Ru5CuGa4 (P4/mmm)

Ru5CuGa4 was built from Co5CuGa4 (P4/mmm) by replacing Co by Ru.

Structure relaxed by PBEsol in the program GPAW. Relaxed separately: the machine-learned potential PET-OMat-S.

Computing times, on virtual CPUs of a shared Intel Xeon server
Method | k-points | One run
PBEsol (GPAW) | 11×11×2 | 84 s on 8 CPUs
PET-OMat-S | n/a | under 1 s on 1 CPU
One run is the wall time to compute the 10-atom cell from scratch, at fixed geometry with those k-points, plus any analysis of its bands, orbitals and charges, which differs between methods.

The density of states is a broadened average over interpolated bands, and can be 20% or more from the value at the Fermi level itself.

data_Ru5CuGa4
_symmetry_space_group_name_H-M 'P4/mmm'
_symmetry_Int_Tables_number 123
_cell_length_a 2.989
_cell_length_b 2.989
_cell_length_c 14.838
_cell_angle_alpha 90
_cell_angle_beta 90
_cell_angle_gamma 90
loop_
_atom_site_label
_atom_site_fract_x
_atom_site_fract_y
_atom_site_fract_z
Ru1 0 0 0
Ru2 0 0 0.2018
Ru3 0 0 0.4029
Cu1 0.5 0.5 0.5
Ga1 0.5 0.5 0.1008
Ga2 0.5 0.5 0.303

Formation energy (eV/atom): PBEsol gives −0.151, PET-OMat-S gives −0.107
Volume per atom (Å³): PBEsol gives 13.26, PET-OMat-S gives 13.73
Bulk modulus (GPa): PET-OMat-S gives 195
Density of states at E_F (states/eV per atom): PBEsol gives 1.09

It has no band gap in PBEsol, and the states at the Fermi level are mainly Ru d.

At 0 K, PET-OMat-S finds it unstable, with imaginary vibration in a supercell of 40 atoms (down to 46i cm⁻¹).